Relaxed structures: Cd2OS

One point defect at a time was put into Cd2OS: Cd vacancy (next to 1 O); Cd vacancy (next to 3 O and 1 S). The perfect cell has 36 atoms. Its lattice was held, and the atoms relaxed.

Cd2OS (P3m1), relaxed in r2SCAN (our DFT code):
{"group": "P3m1", "cell": {"a": 3.858, "c": 6.356}, "sites": [["Cd", "1a", 0, 0, 0.9965], ["Cd", "1c", "2/3", "1/3", 0.5669], ["O", "1a", 0, 0, 0.6534], ["S", "1c", "2/3", "1/3", 0.167]]}

Cd2OS (P3m1), relaxed in r2SCAN+D4 (our DFT code):
{"group": "P3m1", "cell": {"a": 3.843, "c": 6.338}, "sites": [["Cd", "1a", 0, 0, 0.0038], ["Cd", "1c", "2/3", "1/3", 0.433], ["O", "1a", 0, 0, 0.347], ["S", "1c", "2/3", "1/3", 0.8325]]}

Cd2OS (P3m1), relaxed in AM05 (SIESTA):
{"group": "P3m1", "cell": {"a": 3.856, "c": 6.35}, "sites": [["Cd", "1a", 0, 0, 0.0027], ["Cd", "1c", "2/3", "1/3", 0.4329], ["O", "1a", 0, 0, 0.3472], ["S", "1c", "2/3", "1/3", 0.8334]]}

A neutral Cd vacancy (next to 1 O) in Cd2OS (P3m1), 36-atom cell, spin-polarized, relaxed in r2SCAN (our DFT code) (doubtful: the result may have an error that comes from the set-up or the analysis):
{"group": "R3m", "cell": {"a": 11.575, "c": 19.067}, "sites": [["Cd", "3a", 0, 0, 0.3337], ["Cd", "3a", 0, 0, 0.6668], ["Cd", "9b", 0.2139, 0.1069, 0.1424], ["Cd", "9b", 0.2213, 0.4427, 0.1423], ["Cd", "9b", 0.2217, 0.1109, 0.8138], ["Cd", "18c", 0.0127, 0.3404, 0.6662], ["O", "3a", 0, 0, 0.1263], ["O", "3a", 0, 0, 0.4484], ["O", "3a", 0, 0, 0.7804], ["O", "18c", 0, 0.3322, 0.7812], ["S", "9b", 0.1871, 0.0935, 0.9475], ["S", "9b", 0.2207, 0.4415, 0.2778], ["S", "9b", 0.2208, 0.4415, 0.9457]]}

A neutral Cd vacancy (next to 1 O) in Cd2OS (P3m1), 36-atom cell, spin-polarized, relaxed in PBEsol (our DFT code) (doubtful: the result may have an error that comes from the set-up or the analysis):
{"group": "R3m", "cell": {"a": 11.504, "c": 18.93}, "sites": [["Cd", "3a", 0, 0, 0.3339], ["Cd", "3a", 0, 0, 0.6661], ["Cd", "9b", 0.214, 0.107, 0.1427], ["Cd", "9b", 0.2212, 0.4424, 0.1424], ["Cd", "9b", 0.2212, 0.1106, 0.8138], ["Cd", "18c", 0.0143, 0.341, 0.6659], ["O", "3a", 0, 0, 0.1253], ["O", "3a", 0, 0, 0.4487], ["O", "3a", 0, 0, 0.7802], ["O", "18c", 0.0003, 0.3321, 0.7812], ["S", "9b", 0.1811, 0.0905, 0.9478], ["S", "9b", 0.2204, 0.4407, 0.2779], ["S", "9b", 0.2205, 0.441, 0.9458]]}

A neutral Cd vacancy (next to 1 O) in Cd2OS (P3m1), 36-atom cell, spin-polarized, relaxed in r2SCAN+D4 (our DFT code) (doubtful: the result may have an error that comes from the set-up or the analysis):
{"group": "R3m", "cell": {"a": 11.53, "c": 19.015}, "sites": [["Cd", "3a", 0, 0, 0.3336], ["Cd", "3a", 0, 0, 0.6672], ["Cd", "9b", 0.214, 0.107, 0.1421], ["Cd", "9b", 0.2214, 0.4427, 0.1422], ["Cd", "9b", 0.2218, 0.1109, 0.8143], ["Cd", "18c", 0.0128, 0.3403, 0.6662], ["O", "3a", 0, 0, 0.1252], ["O", "3a", 0, 0, 0.4484], ["O", "3a", 0, 0, 0.7808], ["O", "18c", 0.0014, 0.3346, 0.4479], ["S", "9b", 0.1854, 0.0927, 0.948], ["S", "9b", 0.2207, 0.4414, 0.9453], ["S", "9b", 0.2208, 0.4416, 0.2776]]}

A neutral Cd vacancy (next to 1 O) in Cd2OS (P3m1), 36-atom cell, spin-polarized, relaxed in AM05 (SIESTA) (doubtful: the result may have an error that comes from the set-up or the analysis):
{"group": "R3m", "cell": {"a": 11.569, "c": 19.049}, "sites": [["Cd", "3a", 0, 0, 0.3341], ["Cd", "3a", 0, 0, 0.6662], ["Cd", "9b", 0.2137, 0.1069, 0.1431], ["Cd", "9b", 0.2211, 0.4421, 0.142], ["Cd", "9b", 0.2215, 0.1108, 0.8139], ["Cd", "18c", 0.0137, 0.3406, 0.6659], ["O", "3a", 0, 0, 0.1241], ["O", "3a", 0, 0, 0.449], ["O", "3a", 0, 0, 0.7804], ["O", "18c", 0.0009, 0.3351, 0.448], ["S", "9b", 0.1829, 0.0914, 0.9475], ["S", "9b", 0.2206, 0.4412, 0.2777], ["S", "9b", 0.2207, 0.4413, 0.9461]]}

A neutral Cd vacancy (next to 3 O and 1 S) in Cd2OS (P3m1), 36-atom cell, spin-polarized, relaxed in r2SCAN (our DFT code):
{"group": "R3m", "cell": {"a": 11.575, "c": 19.067}, "sites": [["Cd", "3a", 0, 0, 0.3647], ["Cd", "3a", 0, 0, 0.7015], ["Cd", "9b", 0.1052, 0.2105, 0.2217], ["Cd", "9b", 0.1104, 0.2207, 0.8943], ["Cd", "9b", 0.1109, 0.2217, 0.5589], ["Cd", "18c", 0.0013, 0.3396, 0.034], ["O", "9b", 0.0553, 0.5277, 0.666], ["O", "9b", 0.1095, 0.219, 0.6727], ["O", "9b", 0.11, 0.22, 0.3355], ["S", "3a", 0, 0, 0.1544], ["S", "3a", 0, 0, 0.5], ["S", "3a", 0, 0, 0.8364], ["S", "18c", 0.0006, 0.3335, 0.501]]}

A neutral Cd vacancy (next to 3 O and 1 S) in Cd2OS (P3m1), 36-atom cell, spin-polarized, relaxed in PBEsol (our DFT code) (doubtful):
{"group": "R3m", "cell": {"a": 11.504, "c": 18.93}, "sites": [["Cd", "3a", 0, 0, 0.3653], ["Cd", "3a", 0, 0, 0.7019], ["Cd", "9b", 0.1049, 0.2097, 0.2212], ["Cd", "9b", 0.1106, 0.2212, 0.8938], ["Cd", "9b", 0.1109, 0.2219, 0.5586], ["Cd", "18c", 0.0016, 0.3393, 0.0343], ["O", "9b", 0.0596, 0.5298, 0.6667], ["O", "9b", 0.1098, 0.2196, 0.673], ["O", "9b", 0.1099, 0.2199, 0.3355], ["S", "3a", 0, 0, 0.1532], ["S", "3a", 0, 0, 0.5001], ["S", "3a", 0, 0, 0.8365], ["S", "18c", 0.0003, 0.3335, 0.501]]}

A neutral Cd vacancy (next to 3 O and 1 S) in Cd2OS (P3m1), 36-atom cell, spin-polarized, relaxed in r2SCAN+D4 (our DFT code):
{"group": "R3m", "cell": {"a": 11.53, "c": 19.015}, "sites": [["Cd", "3a", 0, 0, 0.3647], ["Cd", "3a", 0, 0, 0.7013], ["Cd", "9b", 0.1046, 0.2091, 0.2213], ["Cd", "9b", 0.1098, 0.2197, 0.8951], ["Cd", "9b", 0.1109, 0.2218, 0.5588], ["Cd", "18c", 0.0009, 0.3395, 0.0342], ["O", "9b", 0.057, 0.5285, 0.6669], ["O", "9b", 0.1095, 0.219, 0.6727], ["O", "9b", 0.11, 0.22, 0.3352], ["S", "3a", 0, 0, 0.152], ["S", "3a", 0, 0, 0.4997], ["S", "3a", 0, 0, 0.8359], ["S", "18c", 0.0001, 0.3327, 0.8344]]}

A neutral Cd vacancy (next to 3 O and 1 S) in Cd2OS (P3m1), 36-atom cell, spin-polarized, relaxed in AM05 (SIESTA):
{"group": "R3m", "cell": {"a": 11.569, "c": 19.049}, "sites": [["Cd", "3a", 0, 0, 0.3656], ["Cd", "3a", 0, 0, 0.7014], ["Cd", "9b", 0.1042, 0.2084, 0.2214], ["Cd", "9b", 0.1109, 0.2219, 0.8932], ["Cd", "9b", 0.111, 0.222, 0.5589], ["Cd", "18c", 0.0016, 0.3394, 0.0339], ["O", "9b", 0.063, 0.5315, 0.667], ["O", "9b", 0.1099, 0.2198, 0.3358], ["O", "9b", 0.11, 0.22, 0.6733], ["S", "3a", 0, 0, 0.1524], ["S", "3a", 0, 0, 0.5007], ["S", "3a", 0, 0, 0.8361], ["S", "18c", 0.0005, 0.3337, 0.1678]]}
